Relaxed structures: NbN

In NbN, every N atom was replaced by S or As. Each began in the structure of NbN, and the atoms and the lattice relaxed within its symmetry.

NbN (P-6m2), relaxed in mBEEF (VASP):
{"group": "P-6m2", "cell": {"a": 2.94, "c": 2.858}, "sites": [["N", "1b", 0, 0, 0.5], ["Nb", "1e", "2/3", "1/3", 0]]}

NbN (P-6m2), relaxed in HSE12 (our DFT code):
{"group": "P-6m2", "cell": {"a": 2.93, "c": 2.856}, "sites": [["N", "1b", 0, 0, 0.5], ["Nb", "1e", "2/3", "1/3", 0]]}

NbAs (P-6m2), relaxed in LDA (VASP):
{"group": "P-6m2", "cell": {"a": 3.375, "c": 3.452}, "sites": [["As", "1b", 0, 0, 0.5], ["Nb", "1e", "2/3", "1/3", 0]]}

NbAs (P-6m2), relaxed in r2SCAN (our DFT code):
{"group": "P-6m2", "cell": {"a": 3.428, "c": 3.458}, "sites": [["As", "1b", 0, 0, 0.5], ["Nb", "1e", "2/3", "1/3", 0]]}

NbAs (P-6m2), relaxed in mBEEF (VASP):
{"group": "P-6m2", "cell": {"a": 3.383, "c": 3.439}, "sites": [["As", "1b", 0, 0, 0.5], ["Nb", "1e", "2/3", "1/3", 0]]}

NbAs (P-6m2), relaxed in HSE12 (our DFT code):
{"group": "P-6m2", "cell": {"a": 3.395, "c": 3.441}, "sites": [["As", "1b", 0, 0, 0.5], ["Nb", "1e", "2/3", "1/3", 0]]}

NbAs (P-6m2), relaxed in HSE06 (our DFT code):
{"group": "P-6m2", "cell": {"a": 3.398, "c": 3.448}, "sites": [["As", "1b", 0, 0, 0.5], ["Nb", "1e", "2/3", "1/3", 0]]}

NbAs (P-6m2), relaxed in vdW-DF-cx (SIESTA):
{"group": "P-6m2", "cell": {"a": 3.405, "c": 3.491}, "sites": [["As", "1b", 0, 0, 0.5], ["Nb", "1e", "2/3", "1/3", 0]]}
